Relaxed structures: WTiSi2C4

In WTiSi2C4, every W atom was replaced by V, Cr or Ta. Each began in the structure of WTiSi2C4, and the atoms and the lattice relaxed within its symmetry.

WTiSi2C4 (P3m1), relaxed in SG4 (VASP):
{"group": "P3m1", "cell": {"a": 3.14, "c": 10.782}, "sites": [["C", "1a", 0, 0, 0.732], ["C", "1b", "1/3", "2/3", 0.0052], ["C", "1b", "1/3", "2/3", 0.4999], ["C", "1c", "2/3", "1/3", 0.2714], ["Si", "1b", "1/3", "2/3", 0.6761], ["Si", "1c", "2/3", "1/3", 0.4427], ["Ti", "1b", "1/3", "2/3", 0.1989], ["W", "1a", 0, 0, 0.9258]]}

WTiSi2C4 (P3m1), relaxed in BLYP (VASP):
{"group": "P3m1", "cell": {"a": 3.205, "c": 10.984}, "sites": [["C", "1a", 0, 0, 0.7316], ["C", "1b", "1/3", "2/3", 0.0044], ["C", "1b", "1/3", "2/3", 0.4998], ["C", "1c", "2/3", "1/3", 0.2718], ["Si", "1b", "1/3", "2/3", 0.6757], ["Si", "1c", "2/3", "1/3", 0.4425], ["Ti", "1b", "1/3", "2/3", 0.1993], ["W", "1a", 0, 0, 0.9269]]}

WTiSi2C4 (P3m1), relaxed in HSEsol (our DFT code):
{"group": "P3m1", "cell": {"a": 3.135, "c": 10.73}, "sites": [["C", "1a", 0, 0, 0.7326], ["C", "1b", "1/3", "2/3", 0.0042], ["C", "1b", "1/3", "2/3", 0.5001], ["C", "1c", "2/3", "1/3", 0.2705], ["Si", "1b", "1/3", "2/3", 0.6763], ["Si", "1c", "2/3", "1/3", 0.4426], ["Ti", "1b", "1/3", "2/3", 0.1988], ["W", "1a", 0, 0, 0.9269]]}

VTiSi2C4 (P3m1), relaxed in PBEsol (our DFT code):
{"group": "P3m1", "cell": {"a": 3.141, "c": 10.456}, "sites": [["C", "1a", 0, 0, 0.7409], ["C", "1b", "1/3", "2/3", 0.5031], ["C", "1b", "1/3", "2/3", 0.9898], ["C", "1c", "2/3", "1/3", 0.2665], ["Si", "1b", "1/3", "2/3", 0.6857], ["Si", "1c", "2/3", "1/3", 0.4443], ["Ti", "1b", "1/3", "2/3", 0.19], ["V", "1a", 0, 0, 0.9316]]}

VTiSi2C4 (P3m1), relaxed in BLYP (VASP):
{"group": "P3m1", "cell": {"a": 3.195, "c": 10.672}, "sites": [["C", "1a", 0, 0, 0.7393], ["C", "1b", "1/3", "2/3", 0.5028], ["C", "1b", "1/3", "2/3", 0.9908], ["C", "1c", "2/3", "1/3", 0.2678], ["Si", "1b", "1/3", "2/3", 0.6844], ["Si", "1c", "2/3", "1/3", 0.4442], ["Ti", "1b", "1/3", "2/3", 0.1911], ["V", "1a", 0, 0, 0.9315]]}

VTiSi2C4 (P3m1), relaxed in HSE06 (our DFT code):
{"group": "P3m1", "cell": {"a": 3.14, "c": 10.457}, "sites": [["C", "1a", 0, 0, 0.7405], ["C", "1b", "1/3", "2/3", 0.5032], ["C", "1b", "1/3", "2/3", 0.9896], ["C", "1c", "2/3", "1/3", 0.2666], ["Si", "1b", "1/3", "2/3", 0.6853], ["Si", "1c", "2/3", "1/3", 0.4445], ["Ti", "1b", "1/3", "2/3", 0.1913], ["V", "1a", 0, 0, 0.9309]]}

CrTiSi2C4 (P3m1), spin-polarized, relaxed in PBEsol (our DFT code):
{"group": "P3m1", "cell": {"a": 3.142, "c": 10.336}, "sites": [["C", "1a", 0, 0, 0.7419], ["C", "1b", "1/3", "2/3", 0.5028], ["C", "1b", "1/3", "2/3", 0.9858], ["C", "1c", "2/3", "1/3", 0.2643], ["Cr", "1a", 0, 0, 0.9344], ["Si", "1b", "1/3", "2/3", 0.6889], ["Si", "1c", "2/3", "1/3", 0.4449], ["Ti", "1b", "1/3", "2/3", 0.1889]]}

CrTiSi2C4 (P3m1), spin-polarized, relaxed in BLYP (VASP):
{"group": "P3m1", "cell": {"a": 3.198, "c": 10.591}, "sites": [["C", "1a", 0, 0, 0.7389], ["C", "1b", "1/3", "2/3", 0.502], ["C", "1b", "1/3", "2/3", 0.9899], ["C", "1c", "2/3", "1/3", 0.2659], ["Cr", "1a", 0, 0, 0.933], ["Si", "1b", "1/3", "2/3", 0.6867], ["Si", "1c", "2/3", "1/3", 0.4446], ["Ti", "1b", "1/3", "2/3", 0.1911]]}

CrTiSi2C4 (P3m1), spin-polarized, relaxed in HSE06 (our DFT code):
{"group": "P3m1", "cell": {"a": 3.156, "c": 10.374}, "sites": [["C", "1a", 0, 0, 0.7387], ["C", "1b", "1/3", "2/3", 0.5009], ["C", "1b", "1/3", "2/3", 0.9902], ["C", "1c", "2/3", "1/3", 0.2641], ["Cr", "1a", 0, 0, 0.9335], ["Si", "1b", "1/3", "2/3", 0.6869], ["Si", "1c", "2/3", "1/3", 0.4447], ["Ti", "1b", "1/3", "2/3", 0.1929]]}

TaTiSi2C4 (P3m1), relaxed in SG4 (VASP):
{"group": "P3m1", "cell": {"a": 3.199, "c": 10.698}, "sites": [["C", "1a", 0, 0, 0.7299], ["C", "1b", "1/3", "2/3", 0.0056], ["C", "1b", "1/3", "2/3", 0.4982], ["C", "1c", "2/3", "1/3", 0.2693], ["Si", "1b", "1/3", "2/3", 0.6766], ["Si", "1c", "2/3", "1/3", 0.4424], ["Ta", "1a", 0, 0, 0.93], ["Ti", "1b", "1/3", "2/3", 0.2]]}

TaTiSi2C4 (P3m1), relaxed in BLYP (VASP):
{"group": "P3m1", "cell": {"a": 3.261, "c": 10.93}, "sites": [["C", "1a", 0, 0, 0.7304], ["C", "1b", "1/3", "2/3", 0.0045], ["C", "1b", "1/3", "2/3", 0.4987], ["C", "1c", "2/3", "1/3", 0.2701], ["Si", "1b", "1/3", "2/3", 0.6757], ["Si", "1c", "2/3", "1/3", 0.442], ["Ta", "1a", 0, 0, 0.9307], ["Ti", "1b", "1/3", "2/3", 0.1999]]}

TaTiSi2C4 (P3m1), relaxed in HSEsol (our DFT code):
{"group": "P3m1", "cell": {"a": 3.195, "c": 10.657}, "sites": [["C", "1a", 0, 0, 0.7304], ["C", "1b", "1/3", "2/3", 0.0053], ["C", "1b", "1/3", "2/3", 0.4981], ["C", "1c", "2/3", "1/3", 0.2684], ["Si", "1b", "1/3", "2/3", 0.6764], ["Si", "1c", "2/3", "1/3", 0.4421], ["Ta", "1a", 0, 0, 0.9309], ["Ti", "1b", "1/3", "2/3", 0.2005]]}

TaTiSi2C4 (P3m1), relaxed in HSE06 (our DFT code):
{"group": "P3m1", "cell": {"a": 3.209, "c": 10.715}, "sites": [["C", "1a", 0, 0, 0.7302], ["C", "1b", "1/3", "2/3", 0.0051], ["C", "1b", "1/3", "2/3", 0.4982], ["C", "1c", "2/3", "1/3", 0.2688], ["Si", "1b", "1/3", "2/3", 0.6761], ["Si", "1c", "2/3", "1/3", 0.4422], ["Ta", "1a", 0, 0, 0.9308], ["Ti", "1b", "1/3", "2/3", 0.2006]]}

VTiSi2C4 (P3m1), held on the lattice of WTiSi2C4, relaxed in r2SCAN (our DFT code):
{"group": "P3m1", "cell": {"a": 3.158, "c": 10.811}, "sites": [["C", "1a", 0, 0, 0.7394], ["C", "1b", "1/3", "2/3", 0.5034], ["C", "1b", "1/3", "2/3", 0.9908], ["C", "1c", "2/3", "1/3", 0.2692], ["Si", "1b", "1/3", "2/3", 0.6836], ["Si", "1c", "2/3", "1/3", 0.4447], ["Ti", "1b", "1/3", "2/3", 0.1915], ["V", "1a", 0, 0, 0.9296]]}

VTiSi2C4 (P3m1), held on the lattice of WTiSi2C4, relaxed in PBEsol (our DFT code):
{"group": "P3m1", "cell": {"a": 3.146, "c": 10.789}, "sites": [["C", "1a", 0, 0, 0.7408], ["C", "1b", "1/3", "2/3", 0.5037], ["C", "1b", "1/3", "2/3", 0.9904], ["C", "1c", "2/3", "1/3", 0.2685], ["Si", "1b", "1/3", "2/3", 0.6842], ["Si", "1c", "2/3", "1/3", 0.4446], ["Ti", "1b", "1/3", "2/3", 0.1899], ["V", "1a", 0, 0, 0.9298]]}

VTiSi2C4 (P3m1), held on the lattice of WTiSi2C4, relaxed in BLYP (VASP):
{"group": "P3m1", "cell": {"a": 3.205, "c": 10.983}, "sites": [["C", "1a", 0, 0, 0.7389], ["C", "1b", "1/3", "2/3", 0.503], ["C", "1b", "1/3", "2/3", 0.9912], ["C", "1c", "2/3", "1/3", 0.2694], ["Si", "1b", "1/3", "2/3", 0.6833], ["Si", "1c", "2/3", "1/3", 0.4445], ["Ti", "1b", "1/3", "2/3", 0.1915], ["V", "1a", 0, 0, 0.9302]]}

VTiSi2C4 (P3m1), held on the lattice of WTiSi2C4, relaxed in HSE06 (our DFT code):
{"group": "P3m1", "cell": {"a": 3.149, "c": 10.78}, "sites": [["C", "1a", 0, 0, 0.7402], ["C", "1b", "1/3", "2/3", 0.5037], ["C", "1b", "1/3", "2/3", 0.99], ["C", "1c", "2/3", "1/3", 0.2685], ["Si", "1b", "1/3", "2/3", 0.684], ["Si", "1c", "2/3", "1/3", 0.4448], ["Ti", "1b", "1/3", "2/3", 0.1914], ["V", "1a", 0, 0, 0.9294]]}
